Crystal record: Hg5MgS4Te2 (P3m1)

This crystal was modelled from Cd5ZnS4Te2 (P3m1; itself made from CdS by substitution) by replacing Zn by Mg, then replacing Cd by Hg.

Structure relaxed by PBEsol in our DFT code. Relaxed separately: the hybrid HSE06 (our DFT code) and the machine-learned potential MACE-MPA-0.

Computing times, on virtual CPUs of a shared AMD EPYC server
Method | k-points | One run
PBEsol (our DFT code) | 9×9×2 | 1.7 min on 1 CPU
r2SCAN (our DFT code) | 9×9×2 | 88 s on 1 CPU
MS0 (VASP) | 9×9×2 | not given
HSE06 (our DFT code) | 9×9×2 | 1.9 min on 12 CPUs
MACE-MPA-0 | n/a | under 1 s on 1 CPU
One run is the wall time to compute the 12-atom cell from scratch, at fixed geometry with those k-points, plus any analysis of its bands, orbitals and charges, which differs between methods.

The formation energy's elemental references include the S8 molecule.

The crystal is trigonal (P3m1). Its primitive cell in extended XYZ format, in Å:
12
Lattice="4.2825 0 0 -2.1412 3.7087 0 0 0 20.9461" pbc="T T T"
S 0 0 6.325
S 2.141 1.236 3.016
S 0 0 12.674
S 2.141 1.236 9.647
Mg 0 0 10.209
Hg 0 0 3.76
Hg 2.141 1.236 0.502
Hg 2.141 1.236 7.082
Hg 0 0 17.455
Hg 2.141 1.236 13.397
Te 0 0 20.222
Te 2.141 1.236 16.234

Mg has 4 S at 2.47 to 2.54 Å.

Formation energy (eV/atom): PBEsol gives −0.339, HSE06 gives −0.427, MACE-MPA-0 gives −0.325
Volume per atom (Å³): PBEsol gives 27.72, HSE06 gives 28.37, MACE-MPA-0 gives 29.51
Bulk modulus (GPa): PBEsol gives 51, MACE-MPA-0 gives 41
Shear modulus (GPa): PBEsol gives 14, MACE-MPA-0 gives 14
Debye temperature from elasticity (K): PBEsol gives 157, MACE-MPA-0 gives 155
Highest TO phonon at Γ (cm⁻¹): PBEsol gives 326, MACE-MPA-0 gives 280

It has no band gap in PBEsol. It has none in HSE06 either. The hybrid M06-SX in the program VASP has no result, as it failed a test of convergence.

At 0 K, PBEsol finds no imaginary vibration at the zone centre.